Ni3CuAl2 (P4/mmm)

This crystal was modelled from Rh3CuAl2 (P4/mmm) by replacing Rh by Ni.

r2SCAN: meta-GGA DFT, gave the structure
HSE06: hybrid DFT, relaxed for itself

Computing times, on virtual CPUs of a shared AMD EPYC server
Method | k-points | One run
r2SCAN | 13×13×4 | 38 s on 1 CPU
r2SCAN (second run) | 13×13×4 | 24 s on 1 CPU
HSE06 | 11×11×3 | 33 s on 4 CPUs
HSEsol+SOC | 11×11×3 | 2 min on 12 CPUs
One run is the wall time to compute the 6-atom cell from scratch, at fixed geometry with those k-points, plus any analysis of its bands, orbitals and charges, which differs between methods.

The properties listed below are for a state with no moment on Ni. The plasma energy is the unscreened one, from the bands' slopes on the Fermi surface, which was sampled on a fine grid of its own, and not on the k-mesh. It is not the plasmon's energy, which is shifted by transitions between bands. Among metals that have been measured, Drude fits to optical data mostly come within 10% of such values for simple and noble metals. They are up to about 40% lower for transition metals and their compounds, and lower still for strongly correlated ones. The mean over directions is a root mean square. The product ρλ of resistivity and mean free path follows from the Fermi surface alone, which was sampled on a fine grid of its own, and not on the k-mesh. It assumes one mean free path λ for all electrons, and gives neither ρ nor λ by itself. The smaller it is, the less resistivity a thin film's or wire's surfaces add. As a guide to real films it is rough: among metals that have been measured, fits to resistivity against thickness match it for some, and are larger for most, at times tenfold. The mean over directions is a harmonic one. HSE06 tends to make a metal's bands too wide and its moments too large, so a GGA is often nearer to measurement.

The crystal is tetragonal (P4/mmm). Its primitive cell in fractional coordinates:
a, b, c = 2.901, 2.901, 8.148 Å; α, β, γ = 90°, 90°, 90°
Al 0.5 0.5 0.1737
Al 0.5 0.5 0.8263
Cu 0.5 0.5 0.5
Ni 0 0 0
Ni 0 0 0.3346
Ni 0 0 0.6654

At 0 K, PBEsol in a DFT program finds almost no stiffness against one strain, though HSE06 finds no imaginary vibration at the zone centre.

Property | Method and value
Formation energy (eV/atom) | r2SCAN gives −0.455, HSE06 gives −0.477
Volume per atom (Å³) | r2SCAN gives 11.43, HSE06 gives 11.52
Drude plasma energy (mean over directions), in eV | r2SCAN gives 5.69
Resistivity times mean free path, ρλ (mean over directions), in 10⁻¹⁶ Ω m² | r2SCAN gives 8.48

It has no band gap in r2SCAN, and the states at the Fermi level are mainly Ni d. It has none in HSE06 or HSEsol+SOC either.